Relaxed structures: SnSi3C4

In SnSi3C4, one C atom in 16 (next to 2 Si and 2 Sn) was replaced by B, N or As. All runs used one cell of 32 atoms, in which the atoms and the lattice relaxed.

B substituting for C (next to 2 Si and 2 Sn) in SnSi3C4 (Amm2), 1 in 16, spin-polarized, relaxed in PBEsol (VASP):
{"group": "Imm2", "cell": {"a": 6.47, "b": 12.717, "c": 9.151}, "sites": [["B", "2a", 0, 0, 0.5231], ["C", "2a", 0, 0, 0.0001], ["C", "2b", 0, 0.5, 0.0006], ["C", "2b", 0, 0.5, 0.5197], ["C", "4d", 0, 0.2455, 0.5215], ["C", "4d", 0, 0.2507, 0], ["C", "8e", 0.2289, 0.3742, 0.7379], ["C", "8e", 0.2343, 0.1257, 0.7447], ["Si", "4c", 0.2455, 0.5, 0.624], ["Si", "4c", 0.2457, 0.5, 0.1277], ["Si", "4d", 0, 0.1251, 0.8734], ["Si", "4d", 0, 0.3753, 0.8725], ["Si", "8e", 0.2467, 0.2481, 0.6254], ["Sn", "4d", 0, 0.1232, 0.3664], ["Sn", "4d", 0, 0.3726, 0.3767]]}

N substituting for C (next to 2 Si and 2 Sn) in SnSi3C4 (Amm2), 1 in 16, relaxed in PBEsol (VASP):
{"group": "Imm2", "cell": {"a": 6.405, "b": 12.735, "c": 9.069}, "sites": [["C", "2a", 0, 0, 0.9999], ["C", "2b", 0, 0.5, 0.5197], ["C", "2b", 0, 0.5, 0.9993], ["C", "4d", 0, 0.2497, 0.5204], ["C", "4d", 0, 0.2498, 0.9996], ["C", "8e", 0.2294, 0.1246, 0.7394], ["C", "8e", 0.231, 0.3758, 0.742], ["N", "2a", 0, 0, 0.5237], ["Si", "4c", 0.2468, 0.5, 0.625], ["Si", "4c", 0.248, 0, 0.6274], ["Si", "4d", 0, 0.1248, 0.8733], ["Si", "4d", 0, 0.3748, 0.8735], ["Si", "8e", 0.2478, 0.2502, 0.6255], ["Sn", "4d", 0, 0.1265, 0.3728], ["Sn", "4d", 0, 0.3753, 0.3726]]}

As substituting for C (next to 2 Si and 2 Sn) in SnSi3C4 (Amm2), 1 in 16, relaxed in PBEsol (VASP):
{"group": "Imm2", "cell": {"a": 6.531, "b": 12.919, "c": 9.218}, "sites": [["As", "2a", 0, 0, 0.4792], ["C", "2a", 0, 0, 0.9995], ["C", "2b", 0, 0.5, 0.0042], ["C", "2b", 0, 0.5, 0.4764], ["C", "4d", 0, 0.2469, 0.4803], ["C", "4d", 0, 0.2513, 0.0005], ["C", "8e", 0.2251, 0.3734, 0.2654], ["C", "8e", 0.2346, 0.1273, 0.2526], ["Si", "4c", 0.2092, 0.5, 0.853], ["Si", "4c", 0.2451, 0.5, 0.375], ["Si", "4d", 0, 0.1255, 0.1256], ["Si", "4d", 0, 0.3741, 0.1298], ["Si", "8e", 0.2434, 0.2473, 0.3764], ["Sn", "4d", 0, 0.1396, 0.6497], ["Sn", "4d", 0, 0.3751, 0.6177]]}
